Relaxed structures: ZrSnTe4

One point defect at a time was put into ZrSnTe4: Sn vacancy; Te vacancy (next to 2 Sn and 1 Zr); Sn-on-Te antisite (next to 1 Sn and 2 Zr). The perfect cell has 24 atoms. Its lattice was held, and the atoms relaxed.

ZrSnTe4 (Imma), relaxed in PBEsol:
{"group": "Imma", "cell": {"a": 7.777, "b": 8.083, "c": 11.884}, "sites": [["Sn", "4b", 0, 0, 0.5], ["Te", "8h", 0, 0.0114, 0.7553], ["Te", "8i", 0.2208, 0.25, 0.0069], ["Zr", "4c", 0.25, 0.25, 0.25]]}

A neutral Sn vacancy in ZrSnTe4 (Imma), 24-atom cell, relaxed in r2SCAN:
{"group": "P2/m", "cell": {"a": 8.311, "b": 7.981, "c": 12.153, "beta": 90.0}, "sites": [["Sn", "1b", 0, 0.5, 0], ["Sn", "1e", 0.5, 0.5, 0], ["Sn", "1g", 0.5, 0, 0.5], ["Te", "2m", 0.0287, 0, 0.6761], ["Te", "2m", 0.4902, 0, 0.2393], ["Te", "2n", 0.0015, 0.5, 0.757], ["Te", "2n", 0.4909, 0.5, 0.2425], ["Te", "4o", 0.2459, 0.2352, 0.988], ["Te", "4o", 0.2672, 0.3194, 0.5096], ["Zr", "4o", 0.2544, 0.2436, 0.7445]]}

A neutral Sn vacancy in ZrSnTe4 (Imma), 24-atom cell, relaxed in PBEsol:
{"group": "P2/m", "cell": {"a": 8.083, "b": 7.777, "c": 11.884, "beta": 90.0}, "sites": [["Sn", "1b", 0, 0.5, 0], ["Sn", "1e", 0.5, 0.5, 0], ["Sn", "1g", 0.5, 0, 0.5], ["Te", "2m", 0.0498, 0, 0.6655], ["Te", "2m", 0.4579, 0, 0.2362], ["Te", "2n", 0.019, 0.5, 0.7537], ["Te", "2n", 0.4607, 0.5, 0.2589], ["Te", "4o", 0.2382, 0.3118, 0.5064], ["Te", "4o", 0.245, 0.2188, 0.9869], ["Zr", "4o", 0.2816, 0.2455, 0.744]]}

A neutral Te vacancy (next to 2 Sn and 1 Zr) in ZrSnTe4 (Imma), 24-atom cell, relaxed in r2SCAN:
23
Lattice="0 7.9808 0 8.3114 0 0 0 0 -12.1526" pbc="T T T"
Te 2.089 1.844 -12.059
Te 6.222 1.844 -12.059
Zr 4.156 3.778 -12.143
Te 2.107 5.955 -12.005
Te 6.204 5.955 -12.005
Te 4.156 3.892 -9.191
Sn 1.939 5.798 -9.074
Sn 6.372 5.798 -9.074
Te 0 0.073 -8.97
Te 0 3.751 -8.982
Te 2.124 6.104 -6.151
Te 6.187 6.104 -6.151
Te 2.108 2.123 -6.114
Te 6.203 2.123 -6.114
Zr 0 0.185 -6.039
Zr 0 4.107 -5.971
Te 0 7.824 -3.196
Te 4.156 7.819 -3.181
Te 0 4.266 -3.093
Sn 2.063 2.067 -3.037
Sn 6.248 2.067 -3.037
Te 4.156 4.196 -2.845
Zr 4.156 7.863 -0.449

A neutral Te vacancy (next to 2 Sn and 1 Zr) in ZrSnTe4 (Imma), 24-atom cell, relaxed in PBEsol:
23
Lattice="0 7.7767 0 8.0833 0 0 0 0 -11.8838" pbc="T T T"
Zr 4.042 3.552 -11.84
Te 1.977 5.684 -11.825
Te 6.106 5.684 -11.825
Te 1.97 1.671 -11.729
Te 6.114 1.671 -11.729
Te 4.042 3.715 -8.97
Sn 1.917 5.718 -8.889
Sn 6.167 5.718 -8.889
Te 0 0.208 -8.796
Te 0 3.652 -8.784
Te 2.113 2.145 -6.003
Te 5.97 2.145 -6.003
Te 2.125 6.028 -5.973
Te 5.959 6.028 -5.973
Zr 0 0.265 -5.909
Zr 0 4.092 -5.848
Te 4.042 7.582 -3.205
Te 0 7.543 -3.113
Te 0 4.267 -2.973
Sn 1.994 2.017 -2.937
Sn 6.089 2.017 -2.937
Te 4.042 4.168 -2.748
Zr 4.042 7.528 -0.485

A neutral Sn-on-Te antisite (next to 1 Sn and 2 Zr) in ZrSnTe4 (Imma), 24-atom cell, relaxed in r2SCAN:
24
Lattice="0 7.9808 0 8.3114 0 0 0 0 -12.1526" pbc="T T T"
Te 6.27 1.995 -12.06
Zr 4.179 4.01 -12.139
Te 2.056 5.986 -12.097
Te 6.257 5.986 -12.132
Zr 4.179 7.961 -12.139
Te 2.026 1.995 -12
Te 4.118 0.189 -9.149
Te 4.118 3.801 -9.149
Sn 2.06 5.986 -9.137
Sn 6.142 5.986 -9.059
Te 0.04 0.2 -8.939
Te 0.04 3.791 -8.939
Sn 2.026 1.995 -7.61
Te 2.037 5.986 -6.063
Te 6.262 1.995 -5.972
Zr 8.177 4.104 -6.037
Te 6.106 5.986 -5.956
Zr 8.177 7.867 -6.037
Te 0.161 4.075 -3.182
Te 0.161 7.896 -3.182
Sn 6.324 1.995 -2.893
Te 4.169 4.099 -2.886
Te 4.169 7.872 -2.886
Sn 2.166 1.995 -2.647

A neutral Sn-on-Te antisite (next to 1 Sn and 2 Zr) in ZrSnTe4 (Imma), 24-atom cell, relaxed in PBEsol:
24
Lattice="0 7.7767 0 8.0833 0 0 0 0 -11.8838" pbc="T T T"
Te 1.932 5.833 -11.874
Te 1.912 1.944 -11.752
Te 6.15 1.944 -11.725
Te 4.069 0.253 -8.94
Te 4.069 3.636 -8.94
Sn 2.035 5.833 -8.928
Sn 6.055 5.833 -8.854
Te 0.061 0.261 -8.771
Te 0.061 3.628 -8.771
Sn 2.028 1.944 -7.221
Te 5.94 1.944 -5.9
Zr 7.918 3.97 -5.891
Te 1.993 5.833 -5.878
Zr 7.918 7.695 -5.891
Te 5.84 5.833 -5.836
Te 0.107 4.082 -3.067
Te 0.107 7.583 -3.067
Te 4.099 4.12 -2.857
Te 4.099 7.545 -2.857
Sn 6.155 1.944 -2.838
Sn 2.118 1.944 -2.715
Zr 4.048 3.897 -0.004
Te 6.152 5.833 -0.023
Zr 4.048 7.768 -0.004
